Relaxed structures: MoAl5

In MoAl5, one Al atom in 30 (next to 9 Al and 3 Mo) was replaced by Zn, Ge or Cd. All runs used one cell of 36 atoms, in which the atoms and the lattice relaxed.

Zn substituting for Al (next to 9 Al and 3 Mo) in MoAl5 (P-1), 1 in 30, relaxed in r2SCAN:
36
Lattice="-7.3658 -4.2538 -0.0017 -7.3642 4.251 -0.0012 2.453 -1.4176 -8.7006" pbc="T T T"
Mo -2.457 -1.464 -8.7
Mo 2.413 -1.394 -8.697
Al -9.821 -0.026 -8.639
Al -4.891 0.01 -8.636
Al -0.022 0.01 -8.637
Al -8.977 -1.478 -6.551
Al -4.145 -4.254 -6.528
Al -6.521 -2.791 -6.531
Al -1.613 -2.805 -6.528
Al -4.067 -1.463 -6.529
Al 0.829 -1.456 -6.527
Al -6.589 0.005 -6.53
Al -1.7 0.003 -6.548
Al -4.057 1.468 -6.547
Al -7.37 -4.25 -4.42
Mo -4.912 -2.837 -4.354
Al -9.82 -0.013 -4.42
Al -4.91 0.008 -4.419
Mo -7.365 1.416 -4.351
Mo -2.456 1.417 -4.36
Al -7.365 -1.417 -4.287
Al -2.454 -1.421 -4.285
Al -4.913 2.832 -4.274
Al -8.221 -2.873 -2.176
Al -10.602 -1.418 -2.153
Al -5.678 -1.429 -2.177
Al -13.115 0.03 -2.152
Al -8.198 0.049 -2.174
Al -3.302 0.043 -2.176
Al -10.661 1.367 -2.177
Al -8.131 2.837 -2.173
Al -5.746 1.382 -2.149
Al -7.365 -1.419 -0.068
Al -2.457 -1.417 -0.066
Zn -4.909 2.834 -0.069
Mo -9.781 0.021 -0.001

Zn substituting for Al (next to 9 Al and 3 Mo) in MoAl5 (P-1), 1 in 30, relaxed in PBE:
36
Lattice="-7.4391 -4.2965 -0.0015 -7.4368 4.2925 -0.0005 2.4777 -1.4319 -8.7336" pbc="T T T"
Mo -2.48 -1.482 -8.733
Mo 2.435 -1.407 -8.73
Al -9.918 -0.027 -8.665
Al -4.939 0.008 -8.662
Al -0.021 0.009 -8.663
Al -4.197 -4.298 -6.552
Al -6.581 -2.809 -6.555
Al -1.624 -2.825 -6.551
Al -9.06 -1.501 -6.575
Al -4.101 -1.488 -6.553
Al 0.843 -1.479 -6.551
Al -6.664 0.004 -6.553
Al -1.725 0.001 -6.571
Al -4.092 1.49 -6.571
Al -7.442 -4.292 -4.443
Mo -4.961 -2.866 -4.37
Al -9.917 -0.016 -4.443
Al -4.958 0.008 -4.442
Mo -7.437 1.429 -4.368
Mo -2.48 1.431 -4.377
Al -7.438 -1.432 -4.296
Al -2.478 -1.435 -4.294
Al -4.961 2.86 -4.283
Al -8.308 -2.911 -2.185
Al -10.697 -1.433 -2.161
Al -5.724 -1.443 -2.186
Al -13.25 0.038 -2.16
Al -8.284 0.057 -2.183
Al -3.341 0.052 -2.184
Al -10.771 1.37 -2.185
Al -5.809 1.387 -2.158
Al -8.201 2.866 -2.181
Al -7.438 -1.433 -0.075
Al -2.482 -1.431 -0.073
Zn -4.957 2.862 -0.075
Mo -9.875 0.021 -0.001

Ge substituting for Al (next to 9 Al and 3 Mo) in MoAl5 (P-1), 1 in 30, relaxed in r2SCAN:
36
Lattice="-7.3536 -4.2449 -0.0026 -7.3537 4.2451 -0.003 2.4479 -1.4147 -8.7444" pbc="T T T"
Al -2.452 -4.208 -8.689
Al -4.938 -0.016 -8.691
Al 0.027 -0.02 -8.691
Al -4.135 -4.249 -6.562
Al -6.52 -2.788 -6.567
Al -1.613 -2.773 -6.564
Al -8.971 -1.453 -6.554
Al -4.061 -1.451 -6.563
Al 0.853 -1.465 -6.562
Al -6.602 -0.007 -6.569
Al -1.677 0.003 -6.55
Al -4.065 1.451 -6.548
Al -7.346 -4.247 -4.429
Mo -4.905 -2.824 -4.381
Al -9.808 0.006 -4.429
Al -4.913 -0.005 -4.428
Mo -7.36 1.412 -4.385
Mo -2.447 1.413 -4.375
Al -12.253 -1.415 -4.308
Al -7.358 -1.418 -4.327
Al -2.454 -1.41 -4.321
Al -8.189 -2.879 -2.19
Al -10.574 -1.428 -2.185
Al -5.67 -1.407 -2.189
Al -13.085 0.047 -2.188
Al -8.206 0.039 -2.192
Al -3.296 0.049 -2.191
Al -10.65 1.37 -2.195
Al -5.755 1.382 -2.186
Al -8.117 2.829 -2.195
Al -7.354 -1.415 -0.06
Al -2.452 -1.415 -0.065
Mo -9.833 -0.013 -0.014
Mo -4.902 0.03 -0.011
Ge -4.902 2.828 -0.019
Mo -7.327 4.228 -0.009

Ge substituting for Al (next to 9 Al and 3 Mo) in MoAl5 (P-1), 1 in 30, relaxed in PBE:
36
Lattice="-7.4292 -4.2886 -0.0018 -7.4293 4.2887 -0.0024 2.4739 -1.4289 -8.7767" pbc="T T T"
Al -2.476 -4.25 -8.713
Al -4.989 -0.016 -8.715
Al 0.029 -0.021 -8.715
Al -4.187 -4.292 -6.585
Al -6.581 -2.807 -6.591
Al -1.622 -2.792 -6.586
Al -9.059 -1.474 -6.577
Al -4.097 -1.475 -6.586
Al 0.868 -1.49 -6.583
Al -6.68 -0.005 -6.59
Al -1.701 0.003 -6.574
Al -4.102 1.473 -6.572
Al -7.421 -4.291 -4.451
Al -9.909 0.007 -4.451
Al -4.963 -0.005 -4.451
Mo -9.9 -2.861 -4.393
Mo -4.955 -2.852 -4.397
Mo -7.436 1.426 -4.398
Al -12.378 -1.43 -4.315
Al -7.434 -1.432 -4.336
Al -2.478 -1.424 -4.328
Al -8.278 -2.917 -2.198
Al -10.669 -1.444 -2.194
Al -5.719 -1.421 -2.199
Al -8.295 0.048 -2.201
Al -13.226 0.06 -2.196
Al -3.335 0.059 -2.198
Al -10.765 1.375 -2.201
Al -5.822 1.385 -2.194
Al -8.191 2.858 -2.201
Al -7.429 -1.429 -0.066
Al -2.477 -1.429 -0.07
Mo -9.927 -0.009 -0.012
Mo -4.952 0.022 -0.01
Ge -4.954 2.857 -0.035
Mo -7.41 4.276 -0.008

Cd substituting for Al (next to 9 Al and 3 Mo) in MoAl5 (P-1), 1 in 30, relaxed in r2SCAN:
36
Lattice="-7.4035 -4.2763 -0.0006 -7.4026 4.2748 -0.0004 2.4669 -1.4252 -8.722" pbc="T T T"
Mo -5.013 -5.656 -8.716
Mo -2.469 -1.513 -8.718
Mo -7.33 -1.384 -8.72
Al -9.872 0.008 -8.653
Al -4.944 -0.007 -8.652
Al 0.007 -0.007 -8.653
Al -4.172 -4.279 -6.542
Al -6.551 -2.799 -6.547
Al -1.615 -2.822 -6.538
Al -9.003 -1.463 -6.533
Al -4.082 -1.479 -6.546
Al 0.83 -1.464 -6.534
Al -6.62 0.012 -6.537
Al -1.7 -0.024 -6.532
Al -4.107 1.482 -6.528
Al -7.41 -4.268 -4.432
Mo -4.935 -2.849 -4.37
Al -9.874 0.001 -4.433
Al -4.924 -0.008 -4.433
Mo -7.406 1.425 -4.366
Mo -2.466 1.423 -4.372
Al -7.397 -1.423 -4.289
Al -2.467 -1.433 -4.281
Al -4.941 2.853 -4.271
Al -8.271 -2.889 -2.186
Al -10.6 -1.415 -2.198
Al -5.7 -1.444 -2.185
Al -3.319 0.049 -2.176
Al -13.216 0.077 -2.193
Al -8.239 0.059 -2.186
Al -5.793 1.334 -2.197
Al -10.722 1.37 -2.174
Al -8.165 2.854 -2.175
Al -7.404 -1.425 -0.073
Al -2.469 -1.425 -0.064
Cd -4.937 2.848 -0.092

Cd substituting for Al (next to 9 Al and 3 Mo) in MoAl5 (P-1), 1 in 30, relaxed in PBE:
36
Lattice="-7.4797 -4.3198 -0.0009 -7.478 4.317 -0.0001 2.4921 -1.4398 -8.7521" pbc="T T T"
Mo -5.066 -5.713 -8.746
Mo -2.494 -1.53 -8.748
Mo -7.402 -1.399 -8.749
Al -9.974 0.007 -8.675
Al -4.994 -0.009 -8.674
Al 0.009 -0.006 -8.675
Al -4.229 -4.325 -6.563
Al -6.613 -2.816 -6.568
Al -1.625 -2.842 -6.56
Al -9.091 -1.487 -6.556
Al -4.116 -1.506 -6.568
Al 0.844 -1.488 -6.555
Al -6.698 0.011 -6.559
Al -1.728 -0.025 -6.556
Al -4.145 1.505 -6.551
Al -7.488 -4.311 -4.456
Al -9.976 -0.001 -4.457
Al -4.973 -0.009 -4.455
Mo -4.985 -2.878 -4.385
Mo -7.482 1.438 -4.381
Mo -2.491 1.436 -4.388
Al -7.473 -1.438 -4.296
Al -2.493 -1.448 -4.287
Al -4.992 2.88 -4.274
Al -8.363 -2.929 -2.195
Al -5.747 -1.458 -2.194
Al -10.694 -1.43 -2.206
Al -13.362 0.09 -2.202
Al -8.329 0.068 -2.194
Al -3.36 0.059 -2.183
Al -5.862 1.334 -2.205
Al -10.836 1.371 -2.181
Al -8.237 2.883 -2.182
Al -7.479 -1.44 -0.08
Al -2.494 -1.439 -0.073
Cd -4.987 2.878 -0.105
